Relaxed structures: TiMoSSe3

One point defect at a time was put into TiMoSSe3: S vacancy; Se-on-Mo antisite. The perfect cell has 24 atoms. Its lattice was held, and the atoms relaxed.

A neutral S vacancy in TiMoSSe3 (P3m1), 24-atom cell, relaxed in PBE+D3(BJ) (VASP):
{"group": "P3m1", "cell": {"a": 6.632, "c": 12.375}, "sites": [["Mo", "1b", "1/3", "2/3", 0.2436], ["Mo", "3d", 0.334, 0.167, 0.2412], ["S", "3d", 0.003, 0.5015, 0.123], ["Se", "1a", 0, 0, 0.3718], ["Se", "1b", "1/3", "2/3", 0.6191], ["Se", "1b", "1/3", "2/3", 0.8863], ["Se", "3d", 0.3326, 0.1663, 0.6194], ["Se", "3d", 0.3338, 0.1669, 0.8866], ["Se", "3d", 0.5031, 0.0062, 0.378], ["Ti", "1a", 0, 0, 0.7551], ["Ti", "3d", 0.5001, 0.0001, 0.7525]]}

A neutral Se-on-Mo antisite in TiMoSSe3 (P3m1), 24-atom cell, relaxed in PBE+D3(BJ) (VASP):
24
Lattice="6.6322 0 0 -3.3161 5.7436 0 0 0 12.3751" pbc="T T T"
S 1.556 3.023 1.418
S 0.068 5.6 1.418
S 4.916 2.852 1.541
S 3.27 5.73 1.628
Se 2.226 1.298 2.924
Mo 4.927 0.871 3.031
Mo -0.06 3.808 2.994
Mo 3.207 3.851 3.031
Se 4.908 2.846 4.681
Se 1.536 2.937 4.74
Se -0.016 5.625 4.74
Se 3.139 5.655 4.79
Se 1.632 0.955 7.672
Se 4.956 0.965 7.677
Se -0.019 3.831 7.673
Se 3.302 3.829 7.677
Ti 3.304 0.01 9.321
Ti 6.617 0.004 9.342
Ti 1.649 2.876 9.321
Ti 4.957 2.875 9.328
Se 1.649 0.965 10.975
Se 4.964 0.961 10.983
Se -0.013 3.835 10.969
Se 3.303 3.838 10.983
